Relaxed structures from a DFT study of Y on Pb's site in PbZrO3 (Pbam)

They can include metastable forms and reference structures, such as a clean host or a free molecule. Learned potentials proposed many of the starting structures, and made any amorphous part.

A periodic cell (O48Pb15YZr16, net moment 1 μB), relaxed in DD-RSH-CAM:
80
Lattice="-5.9157 0 8.2202 5.9157 0 8.2202 0 11.8259 0" pbc="T T T"
O -0.176 8.976 1.888
O 0.306 2.709 2.011
Zr 1.437 4.447 2.066
Zr -1.391 7.31 2.052
O -0.012 5.847 2.182
O -0.035 0.002 2.485
Y 1.015 1.538 4.044
O -1.29 1.835 4.085
O 1.704 3.849 4.091
O -1.688 7.621 4.089
Pb 1.846 7.554 4.103
O 1.396 10.001 4.066
Pb -1.056 10.248 4.065
Pb -1.851 4.348 4.161
O 0.024 0.031 5.616
O 2.799 0.167 5.912
O -3.007 5.927 5.859
O 2.908 5.906 5.856
O -0.057 5.803 5.997
O -2.954 0.017 6.087
Zr -1.527 1.427 6.127
Zr 4.356 1.406 6.141
Zr 1.423 4.442 6.12
O -0.072 8.895 6.115
O 0.313 2.693 6.186
Zr -1.362 7.367 6.164
Zr -4.351 10.407 6.155
Zr 1.497 10.399 6.162
O -2.692 3.112 6.27
O 3.223 3.112 6.334
O -3.129 8.759 6.367
O 2.809 8.806 6.356
O -1.194 1.354 8.195
O 4.722 1.381 8.225
Pb 1.135 1.643 8.234
Pb -4.786 1.665 8.158
Pb 4.068 4.246 8.177
Pb -1.812 4.282 8.209
O -4.182 4.488 8.225
O 1.697 4.478 8.186
O -1.749 7.142 8.215
O 4.158 7.215 8.217
Pb -4.072 7.608 8.197
Pb 1.844 7.634 8.215
Pb 4.832 10.124 8.213
O 1.225 10.564 8.204
O -4.685 10.571 8.254
Pb -1.359 10.295 8.523
O 3.168 3.096 10.105
O -2.659 3.152 10.081
O -3.112 8.794 10.05
O 2.766 8.771 10.07
O -0.217 8.995 10.148
O 0.228 2.778 10.174
Zr -1.615 1.402 10.292
Zr 4.349 1.44 10.273
Zr 1.416 4.486 10.257
Zr -1.424 7.322 10.278
Zr 1.55 10.4 10.259
Zr -4.296 10.514 10.312
O 2.922 0.039 10.376
O -0.04 5.869 10.376
O 2.9 5.939 10.522
O -0.084 11.787 10.533
O -2.996 5.905 10.604
O -3.345 0.457 10.885
Pb 1.086 1.661 12.245
O -1.273 1.806 12.331
O 1.633 4.12 12.318
Pb -1.827 4.333 12.302
Pb 1.908 7.416 12.337
O -1.662 7.694 12.335
O 1.307 10.081 12.341
Pb -1.048 10.255 12.341
O -0.08 11.744 14.168
O -0.044 5.862 14.282
Zr 1.411 4.49 14.376
Zr -1.421 7.329 14.371
O 0.248 2.793 14.519
O -0.148 8.932 14.605
